Computed properties of WMo3Se2Te6 (Pm)

The starting structure is that of MoTe2 (P2_1/m), with 1/4 of the Mo replaced by W and 1/4 of the Te replaced by Se in one ordered arrangement.

The DFT code relaxed the cell in PBE+D3(BJ), with the DFT code's soft PAW datasets, plane waves to 420 eV, Gaussian smearing of 0.1 eV. That geometry also served for r2SCAN.

Computing times, on virtual CPUs of a shared Intel Xeon (Granite Rapids) server
Method | k-points | One run
PBE+D3(BJ) | 5×9×3 | 2.7 min on 2 CPUs
r2SCAN | 5×9×3 | 4 min on 1 CPU
One run is the wall time to compute the 12-atom cell from scratch, at fixed geometry with those k-points, plus any analysis of its bands, orbitals and charges, which differs between methods.

The density of states is a broadened average over interpolated bands, and can be 20% or more from the value at the Fermi level itself.

Formation energy (eV/atom): PBE+D3(BJ) gives −0.277
Volume per atom (Å³): PBE+D3(BJ) gives 23.31
Density of states within 0.4 eV of E_F (states/eV per atom): PBE+D3(BJ) gives 0.35, r2SCAN gives 0.30

It has no band gap in PBE+D3(BJ), and the states at the Fermi level are mainly Mo d and Te p.

Monoclinic, Pm (No. 6), with a = 6.220 Å, b = 3.425 Å, c = 13.160 Å, β = 93.9°
Se 1a (0.472, 0, 0.6423), 1a (0.556, 0, 0.0986)
Mo 1b (0.356, 1/2, 0.5095), 1a (0.709, 0, 0.4939), 1b (0.780, 1/2, 0.9979)
Te 1b (0.585, 1/2, 0.3418), 1b (0.379, 1/2, 0.8866), 1b (0.071, 1/2, 0.1619), 1a (0.870, 0, 0.8482), 1a (0.086, 0, 0.3944), 1b (0.978, 1/2, 0.6139)
W 1a (0.157, 0, 0.0110)